Relaxed structures: AuAgCu2

In AuAgCu2, every Ag atom was replaced by Li, Mg or Rh. Each began in the structure of AuAgCu2, and the atoms and the lattice relaxed within its symmetry.

AuAgCu2 (P4/mmm), relaxed in vdW-DF-cx (VASP):
{"group": "P4/mmm", "cell": {"a": 3.991, "c": 3.58}, "sites": [["Ag", "1a", 0, 0, 0], ["Au", "1c", 0.5, 0.5, 0], ["Cu", "2e", 0, 0.5, 0.5]]}

AuAgCu2 (P4/mmm), relaxed in LAK (VASP):
{"group": "P4/mmm", "cell": {"a": 4.124, "c": 3.687}, "sites": [["Ag", "1a", 0, 0, 0], ["Au", "1c", 0.5, 0.5, 0], ["Cu", "2e", 0, 0.5, 0.5]]}

AuAgCu2 (P4/mmm), relaxed in HISS (our DFT code):
{"group": "P4/mmm", "cell": {"a": 4.047, "c": 3.619}, "sites": [["Ag", "1a", 0, 0, 0], ["Au", "1c", 0.5, 0.5, 0], ["Cu", "2e", 0, 0.5, 0.5]]}

AuAgCu2 (P4/mmm), relaxed in LDA (SIESTA) (doubtful: it relaxed to a cell whose proportions differ from the given one's by over 8%):
{"group": "P4/mmm", "cell": {"a": 4.07, "c": 3.314}, "sites": [["Ag", "1a", 0, 0, 0], ["Au", "1c", 0.5, 0.5, 0], ["Cu", "2e", 0, 0.5, 0.5]]}

AuLiCu2 (P4/mmm), relaxed in PBEsol (our DFT code):
{"group": "P4/mmm", "cell": {"a": 3.659, "c": 3.821}, "sites": [["Au", "1c", 0.5, 0.5, 0], ["Cu", "2e", 0, 0.5, 0.5], ["Li", "1a", 0, 0, 0]]}

AuLiCu2 (P4/mmm), relaxed in vdW-DF-cx (VASP):
{"group": "P4/mmm", "cell": {"a": 3.676, "c": 3.853}, "sites": [["Au", "1c", 0.5, 0.5, 0], ["Cu", "2e", 0, 0.5, 0.5], ["Li", "1a", 0, 0, 0]]}

AuLiCu2 (P4/mmm), relaxed in OFR2 (VASP):
{"group": "P4/mmm", "cell": {"a": 3.676, "c": 3.803}, "sites": [["Au", "1c", 0.5, 0.5, 0], ["Cu", "2e", 0, 0.5, 0.5], ["Li", "1a", 0, 0, 0]]}

AuLiCu2 (P4/mmm), relaxed in LAK (VASP):
{"group": "P4/mmm", "cell": {"a": 3.73, "c": 4.015}, "sites": [["Au", "1c", 0.5, 0.5, 0], ["Cu", "2e", 0, 0.5, 0.5], ["Li", "1a", 0, 0, 0]]}

AuLiCu2 (P4/mmm), relaxed in HISS (our DFT code):
{"group": "P4/mmm", "cell": {"a": 3.74, "c": 3.859}, "sites": [["Au", "1c", 0.5, 0.5, 0], ["Cu", "2e", 0, 0.5, 0.5], ["Li", "1a", 0, 0, 0]]}

AuLiCu2 (P4/mmm), relaxed in HSE06 (our DFT code):
{"group": "P4/mmm", "cell": {"a": 3.738, "c": 3.858}, "sites": [["Au", "1c", 0.5, 0.5, 0], ["Cu", "2e", 0, 0.5, 0.5], ["Li", "1a", 0, 0, 0]]}

AuLiCu2 (P4/mmm), relaxed in LDA (SIESTA):
{"group": "P4/mmm", "cell": {"a": 3.588, "c": 3.825}, "sites": [["Au", "1c", 0.5, 0.5, 0], ["Cu", "2e", 0, 0.5, 0.5], ["Li", "1a", 0, 0, 0]]}

AuMgCu2 (P4/mmm), relaxed in vdW-DF-cx (VASP):
{"group": "P4/mmm", "cell": {"a": 3.854, "c": 3.859}, "sites": [["Au", "1c", 0.5, 0.5, 0], ["Cu", "2e", 0, 0.5, 0.5], ["Mg", "1a", 0, 0, 0]]}

AuMgCu2 (P4/mmm), relaxed in OFR2 (VASP):
{"group": "P4/mmm", "cell": {"a": 3.837, "c": 3.836}, "sites": [["Au", "1c", 0.5, 0.5, 0], ["Cu", "2e", 0, 0.5, 0.5], ["Mg", "1a", 0, 0, 0]]}

AuMgCu2 (P4/mmm), relaxed in LAK (VASP):
{"group": "P4/mmm", "cell": {"a": 3.914, "c": 3.958}, "sites": [["Au", "1c", 0.5, 0.5, 0], ["Cu", "2e", 0, 0.5, 0.5], ["Mg", "1a", 0, 0, 0]]}

AuMgCu2 (P4/mmm), relaxed in HISS (our DFT code):
{"group": "P4/mmm", "cell": {"a": 3.872, "c": 3.94}, "sites": [["Au", "1c", 0.5, 0.5, 0], ["Cu", "2e", 0, 0.5, 0.5], ["Mg", "1a", 0, 0, 0]]}

AuMgCu2 (P4/mmm), relaxed in HSE06 (our DFT code):
{"group": "P4/mmm", "cell": {"a": 3.874, "c": 3.941}, "sites": [["Au", "1c", 0.5, 0.5, 0], ["Cu", "2e", 0, 0.5, 0.5], ["Mg", "1a", 0, 0, 0]]}

AuMgCu2 (P4/mmm), relaxed in LDA (SIESTA):
{"group": "P4/mmm", "cell": {"a": 3.808, "c": 3.775}, "sites": [["Au", "1c", 0.5, 0.5, 0], ["Cu", "2e", 0, 0.5, 0.5], ["Mg", "1a", 0, 0, 0]]}

AuRhCu2 (P4/mmm), unstable to distortion according to a learned potential, relaxed in PBEsol (our DFT code):
{"group": "P4/mmm", "cell": {"a": 4.02, "c": 3.295}, "sites": [["Au", "1c", 0.5, 0.5, 0], ["Cu", "2e", 0, 0.5, 0.5], ["Rh", "1a", 0, 0, 0]]}

AuRhCu2 (P4/mmm), unstable to distortion according to a learned potential, relaxed in vdW-DF-cx (VASP):
{"group": "P4/mmm", "cell": {"a": 4.039, "c": 3.294}, "sites": [["Au", "1c", 0.5, 0.5, 0], ["Cu", "2e", 0, 0.5, 0.5], ["Rh", "1a", 0, 0, 0]]}

AuRhCu2 (P4/mmm), unstable to distortion according to a learned potential, relaxed in OFR2 (VASP):
{"group": "P4/mmm", "cell": {"a": 4.032, "c": 3.29}, "sites": [["Au", "1c", 0.5, 0.5, 0], ["Cu", "2e", 0, 0.5, 0.5], ["Rh", "1a", 0, 0, 0]]}

AuRhCu2 (P4/mmm), unstable to distortion according to a learned potential, relaxed in LAK (VASP):
{"group": "P4/mmm", "cell": {"a": 4.17, "c": 3.345}, "sites": [["Au", "1c", 0.5, 0.5, 0], ["Cu", "2e", 0, 0.5, 0.5], ["Rh", "1a", 0, 0, 0]]}

AuRhCu2 (P4/mmm), unstable to distortion according to a learned potential, relaxed in HISS (our DFT code) (doubtful: it relaxed to a cell whose proportions differ from the given one's by over 8%):
{"group": "P4/mmm", "cell": {"a": 4.249, "c": 3.019}, "sites": [["Au", "1c", 0.5, 0.5, 0], ["Cu", "2e", 0, 0.5, 0.5], ["Rh", "1a", 0, 0, 0]]}

AuRhCu2 (P4/mmm), unstable to distortion according to a learned potential, relaxed in HSE06 (our DFT code) (doubtful: it relaxed to a cell whose proportions differ from the given one's by over 8%):
{"group": "P4/mmm", "cell": {"a": 4.279, "c": 2.988}, "sites": [["Au", "1c", 0.5, 0.5, 0], ["Cu", "2e", 0, 0.5, 0.5], ["Rh", "1a", 0, 0, 0]]}

AuRhCu2 (P4/mmm), unstable to distortion according to a learned potential, relaxed in LDA (SIESTA) (doubtful: it relaxed to a cell whose proportions differ from the given one's by over 8%):
{"group": "P4/mmm", "cell": {"a": 4.181, "c": 2.976}, "sites": [["Au", "1c", 0.5, 0.5, 0], ["Cu", "2e", 0, 0.5, 0.5], ["Rh", "1a", 0, 0, 0]]}

AuMgCu2 (P4/mmm), held on the lattice of AuAgCu2, relaxed in r2SCAN (our DFT code):
{"group": "P4/mmm", "cell": {"a": 4.012, "c": 3.59}, "sites": [["Au", "1c", 0.5, 0.5, 0], ["Cu", "2e", 0, 0.5, 0.5], ["Mg", "1a", 0, 0, 0]]}

AuMgCu2 (P4/mmm), held on the lattice of AuAgCu2, relaxed in PBEsol (our DFT code):
{"group": "P4/mmm", "cell": {"a": 3.977, "c": 3.569}, "sites": [["Au", "1c", 0.5, 0.5, 0], ["Cu", "2e", 0, 0.5, 0.5], ["Mg", "1a", 0, 0, 0]]}

AuMgCu2 (P4/mmm), held on the lattice of AuAgCu2, relaxed in vdW-DF-cx (VASP):
{"group": "P4/mmm", "cell": {"a": 3.991, "c": 3.58}, "sites": [["Au", "1c", 0.5, 0.5, 0], ["Cu", "2e", 0, 0.5, 0.5], ["Mg", "1a", 0, 0, 0]]}

AuMgCu2 (P4/mmm), held on the lattice of AuAgCu2, relaxed in OFR2 (VASP):
{"group": "P4/mmm", "cell": {"a": 3.985, "c": 3.567}, "sites": [["Au", "1c", 0.5, 0.5, 0], ["Cu", "2e", 0, 0.5, 0.5], ["Mg", "1a", 0, 0, 0]]}

AuMgCu2 (P4/mmm), held on the lattice of AuAgCu2, relaxed in LAK (VASP):
{"group": "P4/mmm", "cell": {"a": 4.124, "c": 3.687}, "sites": [["Au", "1c", 0.5, 0.5, 0], ["Cu", "2e", 0, 0.5, 0.5], ["Mg", "1a", 0, 0, 0]]}

AuMgCu2 (P4/mmm), held on the lattice of AuAgCu2, relaxed in HISS (our DFT code):
{"group": "P4/mmm", "cell": {"a": 4.045, "c": 3.623}, "sites": [["Au", "1c", 0.5, 0.5, 0], ["Cu", "2e", 0, 0.5, 0.5], ["Mg", "1a", 0, 0, 0]]}

AuMgCu2 (P4/mmm), held on the lattice of AuAgCu2, relaxed in HSE06 (our DFT code):
{"group": "P4/mmm", "cell": {"a": 4.056, "c": 3.606}, "sites": [["Au", "1c", 0.5, 0.5, 0], ["Cu", "2e", 0, 0.5, 0.5], ["Mg", "1a", 0, 0, 0]]}

AuMgCu2 (P4/mmm), held on the lattice of AuAgCu2, relaxed in LDA (SIESTA) (doubtful: it relaxed to a cell whose proportions differ from the given one's by over 8%):
{"group": "P4/mmm", "cell": {"a": 4.07, "c": 3.314}, "sites": [["Au", "1c", 0.5, 0.5, 0], ["Cu", "2e", 0, 0.5, 0.5], ["Mg", "1a", 0, 0, 0]]}
